Computed properties of Pd4NiAu (P4/mmm)

Pd4NiAu was derived from Pt4NiAu (P4/mmm) by replacing Pt by Pd.

We optimised the atoms and lattice with plane-wave PBEsol in our DFT code, keeping the symmetry. For comparison we relaxed it with the hybrid HSE06 (our DFT code), the machine-learned potential MACE-MPA-0 and r2SCAN (our DFT code).

Computing times, on virtual CPUs of a shared AMD EPYC server
Method | k-points | One run
PBEsol (our DFT code) | 13×13×3 | 42 s on 1 CPU
r2SCAN (our DFT code) | 13×13×3 | 45 s on 1 CPU
r2SCAN-L (VASP) | 13×13×3 | not given
HSE06 (our DFT code) | 11×11×3 | 32 s on 8 CPUs
MACE-MPA-0 | n/a | under 1 s on 1 CPU
PBEsol+DMFT (w2dynamics) | 18×18×4 | not given
One run is the wall time to compute the 6-atom cell from scratch, at fixed geometry with those k-points, plus any analysis of its bands, orbitals and charges, which differs between methods. DMFT's k-points and times are for primitive cells, which can have fewer atoms, and one run covers its bands and all the iterations of its loop.

HSE06 tends to make a metal's bands too wide and its moments too large, so a GGA is often nearer to measurement. The density of states is a broadened average over interpolated bands, and can be 20% or more from the value at the Fermi level itself. Bulk Pd4NiAu was computed with parallel spins. At its relaxed geometry under PBEsol, the lower of two antiparallel starts ends within 15 meV per magnetic atom, so the true order is left open. A review of the runs doubts the highest phonon at Γ from HSE06 (our DFT code), as the run may have ended in a false, metastable or unconverged electronic or spin state.

The crystal is tetragonal (P4/mmm). Its primitive cell in POSCAR format:
Pd4NiAu
1.0
2.7559 0 0
0 2.7559 0
0 0 11.3113
Ni Pd Au
1 4 1
Direct
0 0 0
0 0 0.3188
0 0 0.6812
0.5 0.5 0.1464
0.5 0.5 0.8536
0.5 0.5 0.5

Property | PBEsol | HSE06 | MACE-MPA-0 | r2SCAN
Formation energy (eV/atom) | −0.015 | −0.173 | −0.023 | −0.047
Spin moment per atom (μB) | 0.31 | 0.33 | n/a | 0.34
Volume per atom (Å³) | 14.32 | 14.91 | 15.18 | 14.70
Bulk modulus (GPa) | 200 | n/a | 151 | 180
Density of states at E_F (states/eV per atom) | 1.23 | 0.38 | n/a | 0.76
Shear modulus (GPa) | 63 | n/a | 50 | 53
Debye temperature from elasticity (K) | 302 | n/a | 270 | 279
Highest phonon at Γ (cm⁻¹) | 241 | 239 | 217 | 233

It has no band gap in PBEsol, and the states at the Fermi level are mainly Pd d and Ni d. It has none in HSE06 either. With 17×17×4 k-points in place of 13×13×3, PBEsol gives a spin moment per atom of 0.28 μB. Dynamical mean-field theory (PBEsol+DMFT in w2dynamics; U = 8.5 eV and J = 0.93 eV on Ni d; U = 5.1 eV and J = 0.7 eV on Pd d) describes the paramagnet at 600 K. Such results depend on U and J. The paramagnet is a Fermi liquid. It has a mass enhancement of 1.6 and unscreened d moments of up to 0.7 μB.

At 0 K, PBEsol finds no imaginary vibration at the zone centre, though HSE06 finds it unstable, with imaginary vibration at the zone centre (down to 159i cm⁻¹).